Crystal record: VCrCo6 (P-6m2)

The starting structure is a calculated one, made by putting other elements into a structure from the Materials Project or the Crystallography Open Database and relaxing it with the learned potential PET-OMat.

How was it computed?
We optimised the atoms and lattice with plane-wave PBEsol in Quantum ESPRESSO, keeping the symmetry. We then ran the hybrid HSE06 (our DFT code) on the result. For comparison we relaxed it with the machine-learned potential PET-OMat-S.

Computing times, on virtual CPUs of a shared AMD EPYC server
Method | k-points | One run
PBEsol (Quantum ESPRESSO) | 10×10×10 | not given
r2SCAN-L (VASP) | 10×10×10 | not given
r2SCAN (our DFT code) | 10×10×10 | 58 s on 1 CPU
HSE06 (our DFT code) | 8×8×8 | 1.9 min on 8 CPUs
HISS (our DFT code) | 8×8×8 | 84 s on 8 CPUs
RPA@r2SCAN (VASP) | n/a | not given
PET-OMat-S | n/a | under 1 s on 1 CPU
One run is the wall time to compute the 8-atom cell from scratch, at fixed geometry with those k-points, plus any analysis of its bands, orbitals and charges, which differs between methods. The RPA's time for a cell covers about twenty starts of its program, on the primitive cell and several k-meshes, which count as one run.

The properties listed below are for a state with no moment on Co or Cr. HSE06 tends to make a metal's bands too wide and its moments too large, so a GGA is often nearer to measurement. The density of states is a broadened average over interpolated bands, and can be 20% or more from the value at the Fermi level itself.

Where are the atoms?
The crystal is hexagonal (P-6m2). Its primitive cell in POSCAR format:
VCrCo6
1.0
4.9058 0 0
-2.4529 4.2486 0
0 0 3.9252
V Cr Co
1 1 6
Direct
0 0 0
0.3333 0.6667 0.5
0.5007 0.4993 0
0.9986 0.4993 0
0.5007 0.0014 0
0.8296 0.1704 0.5
0.3408 0.1704 0.5
0.8296 0.6592 0.5

What does the calculation predict?
Formation energy (eV/atom): PBEsol gives −0.098, PET-OMat-S gives −0.094
Volume per atom (Å³): PBEsol gives 10.23, PET-OMat-S gives 10.75
Bulk modulus (GPa): PET-OMat-S gives 186
Density of states at E_F (states/eV per atom): PBEsol gives 0.96, HSE06 gives 0.50
Shear modulus (GPa): PET-OMat-S gives 125
Debye temperature from elasticity (K): PET-OMat-S gives 563

It has no band gap in PBEsol, and the states at the Fermi level are mainly Co d. It has none in HSE06 or HISS either. r2SCAN in our DFT code disagrees on the bulk modulus, giving 286 GPa.

What is known of its stability?
At 0 K, PBEsol in our DFT code finds no imaginary vibration at the zone centre. The RPA's numerical error is about 5 meV per atom in a crystal with a clear gap and 15 in one without, or at times three times that, so it doesn't resolve smaller differences. Its formation energies count from magnetic elements whose own energies can be 0.1 to 0.2 eV per atom off. In RPA@r2SCAN (VASP), at the PBEsol geometry and so with some strain energy, this crystal's formation energy from the elements is 0.020 eV/atom.